Relaxed structures: Nb4CrN5

Films of Nb4CrN5 with (001) faces were cut to different thicknesses. Each has the bulk's composition, and bare surfaces. The in-plane lattice was held at the bulk's, and all atoms relaxed.

Nb4CrN5 (I4/m), spin-polarized, relaxed in r2SCAN+rVV10:
{"group": "I4/m", "cell": {"a": 6.952, "c": 4.292}, "sites": [["Cr", "2b", 0, 0, 0.5], ["N", "2a", 0, 0, 0], ["N", "8h", 0.1054, 0.2774, 0.5], ["Nb", "8h", 0.089, 0.3154, 0]]}

The (001) surface of Nb4CrN5 (I4/m), 4.3 Å film, spin-polarized, relaxed in r2SCAN:
20
Lattice="6.9682 0 0 0 6.9682 0 0 0 15.1528" pbc="T T F"
N 3.484 3.484 6.272
Cr 0 0 6.391
N 4.893 0.626 6.425
N 0.626 2.075 6.425
N 6.342 4.893 6.425
N 2.075 6.342 6.425
Nb 2.743 1.484 6.629
Nb 5.484 2.743 6.629
Nb 1.484 4.225 6.629
Nb 4.225 5.484 6.629
Nb 4.968 0.741 8.524
Nb 0.741 2 8.524
Nb 6.227 4.968 8.524
Nb 2 6.227 8.524
N 2.858 1.409 8.728
N 5.56 2.858 8.728
N 1.409 4.11 8.728
N 4.11 5.56 8.728
Cr 3.484 3.484 8.761
N 0 0 8.881

The (001) surface of Nb4CrN5 (I4/m), 4.3 Å film, spin-polarized, relaxed in PBEsol:
20
Lattice="6.8699 0 0 0 6.8699 0 0 0 15.1528" pbc="T T F"
N 3.435 3.435 6.235
N 4.845 0.625 6.43
N 0.625 2.025 6.43
N 6.245 4.845 6.43
N 2.025 6.245 6.43
Cr 0 0 6.62
Nb 2.724 1.451 6.619
Nb 5.419 2.724 6.619
Nb 1.451 4.146 6.619
Nb 4.146 5.419 6.619
Nb 4.886 0.711 8.534
Nb 0.711 1.984 8.534
Cr 3.435 3.435 8.533
Nb 6.159 4.886 8.534
Nb 1.984 6.159 8.534
N 2.81 1.41 8.723
N 5.459 2.81 8.723
N 1.41 4.06 8.723
N 4.06 5.459 8.723
N 0 0 8.917

The (001) surface of Nb4CrN5 (I4/m), 4.3 Å film, spin-polarized, relaxed in r2SCAN+rVV10:
20
Lattice="6.9524 0 0 0 6.9524 0 0 0 15.1528" pbc="T T F"
N 3.476 3.476 6.268
Cr 0 0 6.404
N 4.884 0.626 6.424
N 0.626 2.069 6.424
N 6.327 4.884 6.424
N 2.069 6.327 6.424
Nb 2.739 1.478 6.627
Nb 5.474 2.739 6.627
Nb 1.478 4.213 6.627
Nb 4.213 5.474 6.627
Nb 4.955 0.737 8.525
Nb 0.737 1.998 8.525
Nb 6.216 4.955 8.525
Nb 1.998 6.216 8.525
N 2.851 1.407 8.729
N 5.545 2.851 8.729
Cr 3.476 3.476 8.749
N 1.407 4.102 8.729
N 4.102 5.545 8.729
N 0 0 8.885

The (001) surface of Nb4CrN5 (I4/m), 6.5 Å film, spin-polarized, relaxed in r2SCAN:
30
Lattice="6.9682 0 0 0 6.9682 0 0 0 17.3056" pbc="T T F"
N 4.903 0.676 6.383
N 0.676 2.066 6.383
N 3.484 3.484 6.411
N 6.292 4.903 6.383
N 2.066 6.292 6.383
Cr 0 0 6.479
Nb 2.829 1.37 6.652
Nb 5.598 2.829 6.652
Nb 1.37 4.139 6.652
Nb 4.139 5.598 6.652
N 0 0 8.653
Nb 4.767 0.604 8.653
N 2.718 1.581 8.653
Nb 0.604 2.202 8.653
N 5.387 2.718 8.653
Cr 3.484 3.484 8.653
N 1.581 4.25 8.653
Nb 6.364 4.767 8.653
N 4.25 5.387 8.653
Nb 2.202 6.364 8.653
Nb 2.829 1.37 10.653
Nb 5.598 2.829 10.653
Nb 1.37 4.139 10.653
Nb 4.139 5.598 10.653
Cr 0 0 10.827
N 4.903 0.676 10.923
N 0.676 2.066 10.923
N 3.484 3.484 10.895
N 6.292 4.903 10.923
N 2.066 6.292 10.923

The (001) surface of Nb4CrN5 (I4/m), 6.5 Å film, spin-polarized, relaxed in PBEsol:
30
Lattice="6.8699 0 0 0 6.8699 0 0 0 17.3056" pbc="T T F"
N 3.435 3.435 5.991
N 4.827 0.629 6.402
N 0.629 2.043 6.402
N 6.24 4.827 6.402
N 2.043 6.24 6.402
Cr 0 0 6.575
Nb 2.762 1.476 6.617
Nb 5.393 2.762 6.617
Nb 1.476 4.108 6.617
Nb 4.108 5.393 6.617
N 0 0 8.653
Nb 4.83 0.629 8.653
N 2.753 1.497 8.653
Nb 0.629 2.04 8.653
N 5.373 2.753 8.653
Cr 3.435 3.435 8.653
N 1.497 4.117 8.653
Nb 6.241 4.83 8.653
N 4.117 5.373 8.653
Nb 2.04 6.241 8.653
Cr 0 0 10.731
Nb 2.762 1.476 10.689
Nb 5.393 2.762 10.689
Nb 1.476 4.108 10.689
Nb 4.108 5.393 10.689
N 4.827 0.629 10.904
N 0.629 2.043 10.904
N 6.24 4.827 10.904
N 2.043 6.24 10.904
N 3.435 3.435 11.314

The (001) surface of Nb4CrN5 (I4/m), 6.5 Å film, spin-polarized, relaxed in r2SCAN+rVV10:
30
Lattice="6.9524 0 0 0 6.9524 0 0 0 17.3056" pbc="T T F"
N 4.893 0.672 6.384
N 0.672 2.059 6.384
N 3.476 3.476 6.403
N 6.28 4.893 6.384
N 2.059 6.28 6.384
Cr 0 0 6.482
Nb 2.818 1.373 6.65
Nb 5.579 2.818 6.65
Nb 1.373 4.134 6.65
Nb 4.134 5.579 6.65
N 0 0 8.653
Nb 4.758 0.602 8.653
N 2.713 1.579 8.653
Nb 0.602 2.195 8.653
N 5.374 2.713 8.653
Cr 3.476 3.476 8.653
N 1.579 4.24 8.653
Nb 6.351 4.758 8.653
N 4.24 5.374 8.653
Nb 2.195 6.351 8.653
Nb 2.818 1.373 10.655
Nb 5.579 2.818 10.655
Nb 1.373 4.134 10.655
Nb 4.134 5.579 10.655
Cr 0 0 10.824
N 4.893 0.672 10.921
N 0.672 2.059 10.921
N 3.476 3.476 10.903
N 6.28 4.893 10.921
N 2.059 6.28 10.921

The (001) surface of Nb4CrN5 (I4/m), 8.6 Å film, spin-polarized, relaxed in r2SCAN+rVV10:
40
Lattice="6.9524 0 0 0 6.9524 0 0 0 19.4583" pbc="T T F"
Cr 0 0 6.263
N 4.911 0.706 6.324
N 0.706 2.041 6.324
N 6.246 4.911 6.324
N 2.041 6.246 6.324
N 3.476 3.476 6.532
Nb 2.723 1.343 6.617
Nb 5.609 2.723 6.617
Nb 1.343 4.229 6.617
Nb 4.229 5.609 6.617
Nb 4.827 0.623 8.552
Nb 0.623 2.125 8.552
Nb 6.329 4.827 8.552
Nb 2.125 6.329 8.552
N 0 0 8.679
N 2.769 1.531 8.679
N 5.421 2.769 8.679
Cr 3.476 3.476 8.714
N 1.531 4.184 8.679
N 4.184 5.421 8.679
Cr 0 0 10.744
N 5.007 0.707 10.78
N 0.707 1.945 10.78
N 3.476 3.476 10.78
N 6.245 5.007 10.78
N 1.945 6.245 10.78
Nb 2.853 1.351 10.907
Nb 5.601 2.853 10.907
Nb 1.351 4.099 10.907
Nb 4.099 5.601 10.907
Nb 4.819 0.753 12.841
Nb 0.753 2.133 12.841
Nb 6.2 4.819 12.841
Nb 2.133 6.2 12.841
N 0 0 12.926
N 2.77 1.435 13.134
N 5.518 2.77 13.134
N 1.435 4.182 13.134
N 4.182 5.518 13.134
Cr 3.476 3.476 13.195
